Relaxed structures: ScIn6GaN8

In ScIn6GaN8, every In atom was replaced by Al or Y. Each began in the structure of ScIn6GaN8, and the atoms and the lattice relaxed within its symmetry.

ScIn6GaN8 (P3m1), relaxed in PBEsol (VASP):
{"group": "P3m1", "cell": {"a": 3.49, "c": 22.477}, "sites": [["Ga", "1c", "2/3", "1/3", 0.7507], ["In", "1a", 0, 0, 0.1251], ["In", "1a", 0, 0, 0.6298], ["In", "1a", 0, 0, 0.8682], ["In", "1c", "2/3", "1/3", 0.2537], ["In", "1c", "2/3", "1/3", 0.5014], ["In", "1c", "2/3", "1/3", 0.9967], ["N", "1a", 0, 0, 0.2213], ["N", "1a", 0, 0, 0.4686], ["N", "1a", 0, 0, 0.727], ["N", "1a", 0, 0, 0.9644], ["N", "1c", "2/3", "1/3", 0.0929], ["N", "1c", "2/3", "1/3", 0.35], ["N", "1c", "2/3", "1/3", 0.5975], ["N", "1c", "2/3", "1/3", 0.8367], ["Sc", "1a", 0, 0, 0.376]]}

ScIn6GaN8 (P3m1), relaxed in LDA (GPAW):
{"group": "P3m1", "cell": {"a": 3.452, "c": 22.228}, "sites": [["Ga", "1c", "2/3", "1/3", 0.7503], ["In", "1a", 0, 0, 0.1254], ["In", "1a", 0, 0, 0.629], ["In", "1a", 0, 0, 0.869], ["In", "1c", "2/3", "1/3", 0.2538], ["In", "1c", "2/3", "1/3", 0.5007], ["In", "1c", "2/3", "1/3", 0.9972], ["N", "1a", 0, 0, 0.2215], ["N", "1a", 0, 0, 0.4683], ["N", "1a", 0, 0, 0.7259], ["N", "1a", 0, 0, 0.9651], ["N", "1c", "2/3", "1/3", 0.0934], ["N", "1c", "2/3", "1/3", 0.35], ["N", "1c", "2/3", "1/3", 0.5968], ["N", "1c", "2/3", "1/3", 0.8378], ["Sc", "1a", 0, 0, 0.3758]]}

ScAl6GaN8 (P3m1), relaxed in PBEsol (VASP):
{"group": "P3m1", "cell": {"a": 3.162, "c": 20.368}, "sites": [["Al", "1a", 0, 0, 0.1201], ["Al", "1a", 0, 0, 0.628], ["Al", "1a", 0, 0, 0.8774], ["Al", "1c", "2/3", "1/3", 0.2413], ["Al", "1c", "2/3", "1/3", 0.5071], ["Al", "1c", "2/3", "1/3", 0.9988], ["Ga", "1c", "2/3", "1/3", 0.7532], ["N", "1a", 0, 0, 0.2135], ["N", "1a", 0, 0, 0.4784], ["N", "1a", 0, 0, 0.7217], ["N", "1a", 0, 0, 0.9709], ["N", "1c", "2/3", "1/3", 0.0922], ["N", "1c", "2/3", "1/3", 0.3338], ["N", "1c", "2/3", "1/3", 0.6005], ["N", "1c", "2/3", "1/3", 0.8499], ["Sc", "1a", 0, 0, 0.3733]]}

ScAl6GaN8 (P3m1), relaxed in LDA (GPAW):
{"group": "P3m1", "cell": {"a": 3.145, "c": 20.233}, "sites": [["Al", "1a", 0, 0, 0.1208], ["Al", "1a", 0, 0, 0.6267], ["Al", "1a", 0, 0, 0.8781], ["Al", "1c", "2/3", "1/3", 0.242], ["Al", "1c", "2/3", "1/3", 0.5058], ["Al", "1c", "2/3", "1/3", 0.9995], ["Ga", "1c", "2/3", "1/3", 0.753], ["N", "1a", 0, 0, 0.2143], ["N", "1a", 0, 0, 0.4773], ["N", "1a", 0, 0, 0.7202], ["N", "1a", 0, 0, 0.9717], ["N", "1c", "2/3", "1/3", 0.093], ["N", "1c", "2/3", "1/3", 0.3345], ["N", "1c", "2/3", "1/3", 0.5992], ["N", "1c", "2/3", "1/3", 0.8509], ["Sc", "1a", 0, 0, 0.3729]]}

ScY6GaN8 (P3m1), unstable to distortion according to a learned potential, relaxed in PBEsol (VASP):
{"group": "P3m1", "cell": {"a": 3.913, "c": 19.015}, "sites": [["Ga", "1c", "2/3", "1/3", 0.7291], ["N", "1a", 0, 0, 0.2457], ["N", "1a", 0, 0, 0.484], ["N", "1a", 0, 0, 0.7322], ["N", "1a", 0, 0, 0.9847], ["N", "1c", "2/3", "1/3", 0.1123], ["N", "1c", "2/3", "1/3", 0.3633], ["N", "1c", "2/3", "1/3", 0.6177], ["N", "1c", "2/3", "1/3", 0.8545], ["Sc", "1a", 0, 0, 0.3611], ["Y", "1a", 0, 0, 0.1093], ["Y", "1a", 0, 0, 0.6139], ["Y", "1a", 0, 0, 0.849], ["Y", "1c", "2/3", "1/3", 0.2399], ["Y", "1c", "2/3", "1/3", 0.4831], ["Y", "1c", "2/3", "1/3", 0.9801]]}

ScY6GaN8 (P3m1), unstable to distortion according to a learned potential, relaxed in LDA (GPAW):
{"group": "P3m1", "cell": {"a": 3.879, "c": 18.756}, "sites": [["Ga", "1c", "2/3", "1/3", 0.7329], ["N", "1a", 0, 0, 0.2434], ["N", "1a", 0, 0, 0.4815], ["N", "1a", 0, 0, 0.733], ["N", "1a", 0, 0, 0.9828], ["N", "1c", "2/3", "1/3", 0.1099], ["N", "1c", "2/3", "1/3", 0.363], ["N", "1c", "2/3", "1/3", 0.616], ["N", "1c", "2/3", "1/3", 0.8516], ["Sc", "1a", 0, 0, 0.3626], ["Y", "1a", 0, 0, 0.1106], ["Y", "1a", 0, 0, 0.6157], ["Y", "1a", 0, 0, 0.8505], ["Y", "1c", "2/3", "1/3", 0.2407], ["Y", "1c", "2/3", "1/3", 0.4845], ["Y", "1c", "2/3", "1/3", 0.9812]]}

ScY6GaN8 (P3m1), held on the lattice of ScIn6GaN8, relaxed in r2SCAN (VASP):
{"group": "P3m1", "cell": {"a": 3.503, "c": 22.541}, "sites": [["Ga", "1c", "2/3", "1/3", 0.7501], ["N", "1a", 0, 0, 0.224], ["N", "1a", 0, 0, 0.4683], ["N", "1a", 0, 0, 0.7311], ["N", "1a", 0, 0, 0.9603], ["N", "1c", "2/3", "1/3", 0.0921], ["N", "1c", "2/3", "1/3", 0.3562], ["N", "1c", "2/3", "1/3", 0.5977], ["N", "1c", "2/3", "1/3", 0.8329], ["Sc", "1a", 0, 0, 0.379], ["Y", "1a", 0, 0, 0.1254], ["Y", "1a", 0, 0, 0.6317], ["Y", "1a", 0, 0, 0.8616], ["Y", "1c", "2/3", "1/3", 0.257], ["Y", "1c", "2/3", "1/3", 0.4992], ["Y", "1c", "2/3", "1/3", 0.9935]]}

ScY6GaN8 (P3m1), held on the lattice of ScIn6GaN8, relaxed in PBEsol (VASP):
{"group": "P3m1", "cell": {"a": 3.49, "c": 22.477}, "sites": [["Ga", "1c", "2/3", "1/3", 0.7499], ["N", "1a", 0, 0, 0.2241], ["N", "1a", 0, 0, 0.4681], ["N", "1a", 0, 0, 0.7309], ["N", "1a", 0, 0, 0.9604], ["N", "1c", "2/3", "1/3", 0.0922], ["N", "1c", "2/3", "1/3", 0.3563], ["N", "1c", "2/3", "1/3", 0.5973], ["N", "1c", "2/3", "1/3", 0.833], ["Sc", "1a", 0, 0, 0.3789], ["Y", "1a", 0, 0, 0.1256], ["Y", "1a", 0, 0, 0.6315], ["Y", "1a", 0, 0, 0.8619], ["Y", "1c", "2/3", "1/3", 0.2572], ["Y", "1c", "2/3", "1/3", 0.499], ["Y", "1c", "2/3", "1/3", 0.9938]]}

ScY6GaN8 (P3m1), held on the lattice of ScIn6GaN8, relaxed in LDA (GPAW):
{"group": "P3m1", "cell": {"a": 3.453, "c": 22.229}, "sites": [["Ga", "1c", "2/3", "1/3", 0.7493], ["N", "1a", 0, 0, 0.2246], ["N", "1a", 0, 0, 0.4675], ["N", "1a", 0, 0, 0.7298], ["N", "1a", 0, 0, 0.9612], ["N", "1c", "2/3", "1/3", 0.0928], ["N", "1c", "2/3", "1/3", 0.3567], ["N", "1c", "2/3", "1/3", 0.5965], ["N", "1c", "2/3", "1/3", 0.8342], ["Sc", "1a", 0, 0, 0.3785], ["Y", "1a", 0, 0, 0.126], ["Y", "1a", 0, 0, 0.6304], ["Y", "1a", 0, 0, 0.8626], ["Y", "1c", "2/3", "1/3", 0.2575], ["Y", "1c", "2/3", "1/3", 0.498], ["Y", "1c", "2/3", "1/3", 0.9943]]}
